Ti2ZrMoSeS7 (Cm)

This crystal was built from Ti2ZrMoSe8 (C2/m; itself made from ZrTiSe4 by substitution) by replacing 87.5% of the Se by S in an ordered pattern.

Structure relaxed by r2SCAN+rVV10 in a DFT program. Also run on that structure: the hybrid HSE06.

Computing times, on virtual CPUs of a shared AMD EPYC server
Method | k-points | One run
r2SCAN+rVV10 | 5×5×5 | 3.3 min on 2 CPUs
r2SCAN | 5×5×5 | 2.9 min on 1 CPU
HSE06 | 5×5×5 | 3.9 min on 8 CPUs
PBEsol+DMFT (w2dynamics) | 6×6×6 | not given
One run is the wall time to compute the 12-atom cell from scratch, at fixed geometry with those k-points, plus any analysis of its bands, orbitals and charges, which differs between methods. DMFT's k-points and times are for primitive cells, which can have fewer atoms, and one run covers its bands and all the iterations of its loop.

r2SCAN+rVV10 tends to overstate a metal's moments. The formation energy's elemental references include the S8 molecule. HSE06 tends to make a metal's bands too wide and its moments too large, so a GGA is often nearer to measurement. The density of states is a broadened average over interpolated bands, and can be 20% or more from the value at the Fermi level itself. Bulk Ti2ZrMoSeS7 was computed with parallel spins. At its relaxed geometry under rVV10, the lower of two antiparallel starts ends about 25 meV per magnetic atom higher, and no other order was tried. That test may not hold for r2SCAN+rVV10, which finds much larger moments.

The crystal is monoclinic (Cm). Its primitive cell in POSCAR format:
Ti2ZrMoSeS7
1.0
-0.0249 -3.4743 5.8461
-0.0249 3.4743 5.8461
-6.0184 0 0.0035
Ti S Se Zr Mo
2 7 1 1 1
Direct
0.7498 0.2558 0.9979
0.2558 0.7498 0.9979
0.8639 0.3853 0.3256
0.123 0.123 0.8439
0.1358 0.6182 0.6761
0.3853 0.8639 0.3256
0.8796 0.8796 0.1532
0.622 0.622 0.8377
0.6182 0.1358 0.6761
0.3655 0.3655 0.166
0.0002 0.0002 0.498
0.5009 0.5009 0.5019

Property | Method and value
Formation energy (eV/atom) | r2SCAN+rVV10 gives −1.385
Spin moment per atom (μB) | r2SCAN+rVV10 gives 0.17, HSE06 gives 0.17
Volume per atom (Å³) | r2SCAN+rVV10 gives 20.37
Density of states within 0.4 eV of E_F (states/eV per atom) | r2SCAN+rVV10 gives 0.30, HSE06 gives 0.16

It has no band gap in r2SCAN+rVV10, and the states at the Fermi level are mainly Mo d and S p. It has none in HSE06 either. rVV10 in a DFT program disagrees on the density of states within 0.4 eV of E_F, giving 0.43 states/eV per atom. Dynamical mean-field theory (PBEsol+DMFT in w2dynamics; U = 3.2 eV and J = 0.53 eV on Mo d; U = 3.7 eV and J = 0.57 eV on Ti d; a static U of 3 eV on S p and 3 eV on Se p) describes the paramagnet at 600 K. Such results depend on U and J, and some true Mott insulators stay metals. The paramagnet is a bad metal, in which d electrons of Mo scatter too strongly to form quasiparticles, so it has no mass enhancement. It has unscreened d moments of up to 1.1 μB.